Relaxed structures: Fe5Co3PtNi

A uniaxial stress strained Fe5Co3PtNi along [110]. Positive strain is tensile. The atoms and the rest of the lattice relaxed, so that the only stress is the imposed one.

Fe5Co3PtNi (P4mm), spin-polarized, relaxed in MS2 (VASP):
{"group": "P4mm", "cell": {"a": 2.771, "c": 15.184}, "sites": [["Co", "1b", 0.5, 0.5, 0.096], ["Co", "1b", 0.5, 0.5, 0.2859], ["Co", "1b", 0.5, 0.5, 0.7139], ["Fe", "1a", 0, 0, 0.0028], ["Fe", "1a", 0, 0, 0.1917], ["Fe", "1a", 0, 0, 0.3826], ["Fe", "1a", 0, 0, 0.6161], ["Fe", "1a", 0, 0, 0.8068], ["Ni", "1b", 0.5, 0.5, 0.905], ["Pt", "1b", 0.5, 0.5, 0.4992]]}

Fe5Co3PtNi (P4mm), -0.5% uniaxial strain along [110], spin-polarized, relaxed in PBEsol (VASP):
{"group": "Cmm2", "cell": {"a": 3.781, "b": 3.799, "c": 15.913}, "sites": [["Co", "2b", 0, 0.5, 0.2874], ["Co", "2b", 0, 0.5, 0.7167], ["Co", "2b", 0, 0.5, 0.8993], ["Fe", "2a", 0, 0, 0.1948], ["Fe", "2a", 0, 0, 0.3839], ["Fe", "2a", 0, 0, 0.6185], ["Fe", "2a", 0, 0, 0.8075], ["Fe", "2a", 0, 0, 0.9952], ["Ni", "2b", 0, 0.5, 0.0955], ["Pt", "2b", 0, 0.5, 0.5012]]}

Fe5Co3PtNi (P4mm), -1% uniaxial strain along [110], spin-polarized, relaxed in PBEsol (VASP):
{"group": "Cmm2", "cell": {"a": 3.762, "b": 3.799, "c": 15.972}, "sites": [["Co", "2b", 0, 0.5, 0.2876], ["Co", "2b", 0, 0.5, 0.7166], ["Co", "2b", 0, 0.5, 0.8992], ["Fe", "2a", 0, 0, 0.1949], ["Fe", "2a", 0, 0, 0.3841], ["Fe", "2a", 0, 0, 0.6184], ["Fe", "2a", 0, 0, 0.8074], ["Fe", "2a", 0, 0, 0.9951], ["Ni", "2b", 0, 0.5, 0.0955], ["Pt", "2b", 0, 0.5, 0.5012]]}

Fe5Co3PtNi (P4mm), -1.5% uniaxial strain along [110], spin-polarized, relaxed in PBEsol (VASP):
{"group": "Cmm2", "cell": {"a": 3.743, "b": 3.798, "c": 16.033}, "sites": [["Co", "2b", 0, 0.5, 0.2877], ["Co", "2b", 0, 0.5, 0.7165], ["Co", "2b", 0, 0.5, 0.899], ["Fe", "2a", 0, 0, 0.195], ["Fe", "2a", 0, 0, 0.3843], ["Fe", "2a", 0, 0, 0.6183], ["Fe", "2a", 0, 0, 0.8073], ["Fe", "2a", 0, 0, 0.9951], ["Ni", "2b", 0, 0.5, 0.0955], ["Pt", "2b", 0, 0.5, 0.5012]]}

Fe5Co3PtNi (P4mm), -1.5% uniaxial strain along [110], spin-polarized, relaxed in MS2 (VASP) (doubtful: it relaxed to a cell whose proportions differ from the given one's by over 8%):
{"group": "Cmm2", "cell": {"a": 3.861, "b": 3.946, "c": 15.26}, "sites": [["Co", "2b", 0, 0.5, 0.2867], ["Co", "2b", 0, 0.5, 0.714], ["Co", "2b", 0, 0.5, 0.9037], ["Fe", "2a", 0, 0, 0.1934], ["Fe", "2a", 0, 0, 0.3839], ["Fe", "2a", 0, 0, 0.6174], ["Fe", "2a", 0, 0, 0.8081], ["Fe", "2a", 0, 0, 0.9973], ["Ni", "2b", 0, 0.5, 0.095], ["Pt", "2b", 0, 0.5, 0.5007]]}

Fe5Co3PtNi (P4mm), -1.5% uniaxial strain along [110], other dimensions held, spin-polarized, relaxed in PBEsol (VASP):
{"group": "Cmm2", "cell": {"a": 3.743, "b": 3.8, "c": 15.852}, "sites": [["Co", "2b", 0, 0.5, 0.2873], ["Co", "2b", 0, 0.5, 0.7166], ["Co", "2b", 0, 0.5, 0.8994], ["Fe", "2a", 0, 0, 0.1947], ["Fe", "2a", 0, 0, 0.3839], ["Fe", "2a", 0, 0, 0.6185], ["Fe", "2a", 0, 0, 0.8076], ["Fe", "2a", 0, 0, 0.9954], ["Ni", "2b", 0, 0.5, 0.0955], ["Pt", "2b", 0, 0.5, 0.5011]]}
